Relaxed structures: ZrSiC2

One point defect at a time was put into ZrSiC2: Si vacancy; C-on-Si antisite; Zr-on-Si antisite. The perfect cell has 28 atoms. Its lattice was held, and the atoms relaxed.

A neutral Si vacancy in ZrSiC2 (R3m), 28-atom cell, spin-polarized, relaxed in PBEsol (GPAW):
{"group": "R3", "cell": {"a": 8.694, "c": 16.86}, "sites": [["C", "3a", 0, 0, 0.2148], ["C", "3a", 0, 0, 0.701], ["C", "9b", 0.0264, 0.4228, 0.0467], ["C", "9b", 0.0398, 0.231, 0.8939], ["C", "9b", 0.134, 0.7011, 0.7051], ["C", "9b", 0.1397, 0.7131, 0.2248], ["Si", "9b", 0.0326, 0.2244, 0.0048], ["Si", "9b", 0.1407, 0.7077, 0.3354], ["Zr", "3a", 0, 0, 0.8338], ["Zr", "9b", 0.0472, 0.2393, 0.5053], ["Zr", "9b", 0.146, 0.7201, 0.838]]}

A neutral C-on-Si antisite in ZrSiC2 (R3m), 28-atom cell, relaxed in PBEsol (GPAW):
{"group": "R3", "cell": {"a": 8.694, "c": 16.86}, "sites": [["C", "3a", 0, 0, 0.2409], ["C", "3a", 0, 0, 0.335], ["C", "3a", 0, 0, 0.7058], ["C", "9b", 0.0396, 0.204, 0.3688], ["C", "9b", 0.0496, 0.2403, 0.8916], ["C", "9b", 0.1449, 0.7144, 0.2254], ["C", "9b", 0.1486, 0.7223, 0.7062], ["Si", "9b", 0.0579, 0.2454, 0.0043], ["Si", "9b", 0.1388, 0.7159, 0.3379], ["Zr", "3a", 0, 0, 0.8381], ["Zr", "9b", 0.0481, 0.2375, 0.5019], ["Zr", "9b", 0.146, 0.7115, 0.8406]]}

A neutral Zr-on-Si antisite in ZrSiC2 (R3m), 28-atom cell, relaxed in PBEsol (GPAW):
{"group": "R3", "cell": {"a": 8.694, "c": 16.86}, "sites": [["C", "3a", 0, 0, 0.2131], ["C", "3a", 0, 0, 0.7045], ["C", "9b", 0.0471, 0.2363, 0.8932], ["C", "9b", 0.0533, 0.2647, 0.3762], ["C", "9b", 0.1385, 0.7073, 0.704], ["C", "9b", 0.1415, 0.7153, 0.2262], ["Si", "9b", 0.0397, 0.2316, 0.0055], ["Si", "9b", 0.1446, 0.7112, 0.3384], ["Zr", "3a", 0, 0, 0.3384], ["Zr", "3a", 0, 0, 0.8367], ["Zr", "9b", 0.0481, 0.2395, 0.5068], ["Zr", "9b", 0.1402, 0.7164, 0.8354]]}
